Relaxed structures: Ta3Nb2Au

One point defect at a time was put into Ta3Nb2Au: Nb-on-Ta antisite (next to 4 Au, 4 Nb and 6 Ta); Au vacancy; Nb-on-Au antisite. The perfect cell has 24 atoms. Its lattice was held, and the atoms relaxed.

A neutral Nb-on-Ta antisite (next to 4 Au, 4 Nb and 6 Ta) in Ta3Nb2Au (P4/mmm), 24-atom cell, relaxed in r2SCAN:
{"group": "I4mm", "cell": {"a": 6.708, "c": 19.071}, "sites": [["Au", "8c", 0.2468, 0.2468, 0.7501], ["Nb", "2a", 0, 0, 0.1647], ["Nb", "8c", 0.2496, 0.2496, 0.4145], ["Nb", "8c", 0.2498, 0.2498, 0.0855], ["Ta", "2a", 0, 0, 0.3342], ["Ta", "2a", 0, 0, 0.4997], ["Ta", "2a", 0, 0, 0.6639], ["Ta", "2a", 0, 0, 0.8365], ["Ta", "2a", 0, 0, 0], ["Ta", "4b", 0, 0.5, 0.0002], ["Ta", "4b", 0, 0.5, 0.1646], ["Ta", "4b", 0, 0.5, 0.3353]]}

A neutral Nb-on-Ta antisite (next to 4 Au, 4 Nb and 6 Ta) in Ta3Nb2Au (P4/mmm), 24-atom cell, relaxed in PBEsol:
{"group": "I4mm", "cell": {"a": 6.666, "c": 18.899}, "sites": [["Au", "8c", 0.2488, 0.2488, 0.7501], ["Nb", "2a", 0, 0, 0.1644], ["Nb", "8c", 0.2497, 0.2497, 0.4145], ["Nb", "8c", 0.2498, 0.2498, 0.0855], ["Ta", "2a", 0, 0, 0.3345], ["Ta", "2a", 0, 0, 0.5], ["Ta", "2a", 0, 0, 0.6647], ["Ta", "2a", 0, 0, 0.8357], ["Ta", "2a", 0, 0, 0.9997], ["Ta", "4b", 0, 0.5, 0.0001], ["Ta", "4b", 0, 0.5, 0.1649], ["Ta", "4b", 0, 0.5, 0.3352]]}

A neutral Au vacancy in Ta3Nb2Au (P4/mmm), 24-atom cell, relaxed in r2SCAN:
{"group": "I4/mmm", "cell": {"a": 6.708, "c": 19.071}, "sites": [["Au", "2a", 0, 0, 0], ["Au", "4c", 0, 0.5, 0], ["Nb", "4e", 0, 0, 0.1618], ["Nb", "4e", 0, 0, 0.3338], ["Nb", "8g", 0, 0.5, 0.1643], ["Ta", "8f", 0.25, 0.25, 0.25], ["Ta", "16m", 0.2399, 0.2399, 0.4165]]}

A neutral Au vacancy in Ta3Nb2Au (P4/mmm), 24-atom cell, relaxed in PBEsol:
{"group": "I4/mmm", "cell": {"a": 6.666, "c": 18.899}, "sites": [["Au", "2a", 0, 0, 0], ["Au", "4c", 0, 0.5, 0], ["Nb", "4e", 0, 0, 0.1617], ["Nb", "4e", 0, 0, 0.3338], ["Nb", "8g", 0, 0.5, 0.1643], ["Ta", "8f", 0.25, 0.25, 0.25], ["Ta", "16m", 0.24, 0.24, 0.4167]]}

A neutral Nb-on-Au antisite in Ta3Nb2Au (P4/mmm), 24-atom cell, relaxed in r2SCAN:
{"group": "I4/mmm", "cell": {"a": 6.708, "c": 19.071}, "sites": [["Au", "2a", 0, 0, 0], ["Au", "4c", 0, 0.5, 0], ["Nb", "2b", 0, 0, 0.5], ["Nb", "4e", 0, 0, 0.1635], ["Nb", "4e", 0, 0, 0.333], ["Nb", "8g", 0, 0.5, 0.1654], ["Ta", "8f", 0.25, 0.25, 0.25], ["Ta", "16m", 0.2465, 0.2465, 0.4149]]}

A neutral Nb-on-Au antisite in Ta3Nb2Au (P4/mmm), 24-atom cell, relaxed in PBEsol:
{"group": "I4/mmm", "cell": {"a": 6.666, "c": 18.899}, "sites": [["Au", "2a", 0, 0, 0], ["Au", "4c", 0, 0.5, 0], ["Nb", "2b", 0, 0, 0.5], ["Nb", "4e", 0, 0, 0.1633], ["Nb", "4e", 0, 0, 0.3328], ["Nb", "8g", 0, 0.5, 0.1654], ["Ta", "8f", 0.25, 0.25, 0.25], ["Ta", "16m", 0.2464, 0.2464, 0.415]]}
